Relaxed structures: Cd2Zn3S3Te2

Films of Cd2Zn3S3Te2 with (11-20) faces were cut to different thicknesses. Each has the bulk's composition, and bare surfaces. Indices refer to the conventional cell of the ordered crystal (R3m). The in-plane lattice was held at the bulk's, and all atoms relaxed.

Cd2Zn3S3Te2 (R3m), relaxed in PBE:
{"group": "R3m", "cell": {"a": 4.179, "c": 51.884}, "sites": [["Cd", "3a", 0, 0, 0.0014], ["Cd", "3a", 0, 0, 0.125], ["S", "3a", 0, 0, 0.0761], ["S", "3a", 0, 0, 0.6848], ["S", "3a", 0, 0, 0.9519], ["Te", "3a", 0, 0, 0.2213], ["Te", "3a", 0, 0, 0.4844], ["Zn", "3a", 0, 0, 0.2728], ["Zn", "3a", 0, 0, 0.5355], ["Zn", "3a", 0, 0, 0.7301]]}

The (11-20) surface of Cd2Zn3S3Te2 (R3m), 4.2 Å film, relaxed in PBE:
20
Lattice="17.4624 0.0003 0 -1.0003 7.1691 0 0 0 15.0895" pbc="T T F"
Te 9.378 0.168 5.919
Te 5.631 2.263 6.168
S 15.554 5.472 6.409
S 12.754 2.894 6.676
S 1.968 3.896 6.689
Zn 7.043 0.274 7.094
Zn 3.26 2.085 7.232
Cd 10.38 2.379 7.29
Cd -0.438 3.679 7.29
Zn 13.499 4.972 7.264
Cd 0.062 0.094 7.799
Zn 13.999 1.387 7.825
Cd 9.88 5.963 7.799
Zn 2.76 5.669 7.857
Zn 6.543 3.859 7.995
S 2.468 0.311 8.4
S 12.254 6.478 8.413
S 16.054 1.887 8.68
Te 5.131 5.848 8.922
Te 8.878 3.752 9.171

The (11-20) surface of Cd2Zn3S3Te2 (R3m), 6.3 Å film, relaxed in PBE:
30
Lattice="17.4624 0.0003 0 -1.0003 7.1691 0 0 0 17.179" pbc="T T F"
Te 8.576 7.065 6.004
Te 5.575 2.185 6.198
S 15.564 5.83 6.448
S 12.985 2.947 6.6
S 2.019 3.934 6.626
Cd 10.578 2.365 6.72
Zn 7.102 0.177 6.792
Cd -0.45 3.866 6.885
Zn 3.128 1.957 7.078
Zn 13.495 5.122 7.105
S 2.428 0.292 8.589
Zn 13.767 1.912 8.589
S 16.128 2.18 8.589
Zn 6.242 3.183 8.589
Te 8.921 3.626 8.589
Zn 2.509 5.19 8.589
Te 5.169 5.652 8.589
Cd 9.643 6.358 8.589
S 12.323 6.563 8.589
Cd 16.271 7.067 8.589
Zn 3.128 1.957 10.101
Zn 13.495 5.122 10.074
Cd -0.45 3.866 10.294
Zn 7.102 0.177 10.386
Cd 10.578 2.365 10.458
S 12.985 2.947 10.579
S 2.019 3.934 10.553
S 15.564 5.83 10.731
Te 5.575 2.185 10.981
Te 8.576 7.065 11.174

The (11-20) surface of Cd2Zn3S3Te2 (R3m), 8.4 Å film, relaxed in PBE:
40
Lattice="17.4624 0.0003 0 -1.0003 7.1691 0 0 0 19.2685" pbc="T T F"
Te 8.525 7.156 5.795
Te 5.549 2.186 6.114
S 15.583 5.762 6.437
S 13.015 2.957 6.699
S 1.993 3.903 6.733
Zn 7.109 0.23 6.8
Cd 10.611 2.333 6.771
Cd -0.466 3.83 7.086
Zn 3.189 1.984 7.224
Zn 13.547 5.123 7.257
Cd 9.756 6.315 8.216
Zn 6.35 3.318 8.365
Cd 16.369 7.101 8.424
Zn 13.761 1.85 8.611
Te 9.005 3.645 8.61
Zn 2.517 5.251 8.563
Te 5.171 5.699 8.594
S 12.34 6.563 8.643
S 2.475 0.327 8.682
S 16.121 2.137 8.73
S 15.621 5.722 10.539
S 12.841 2.978 10.626
S 1.974 3.911 10.587
Te 9.506 0.061 10.659
Zn 3.017 1.667 10.706
Te 5.671 2.115 10.674
Zn 13.261 5.434 10.658
Cd 16.869 3.516 10.844
Zn 5.85 6.903 10.903
Cd 10.256 2.731 11.053
Zn 14.047 1.538 12.011
Zn 2.689 5.568 12.044
Cd 0.034 0.246 12.183
S 2.493 0.318 12.535
Zn 6.609 3.814 12.468
Cd 10.111 5.918 12.498
S 12.515 6.541 12.569
S 16.083 2.177 12.832
Te 5.049 5.77 13.154
Te 9.025 3.571 13.473
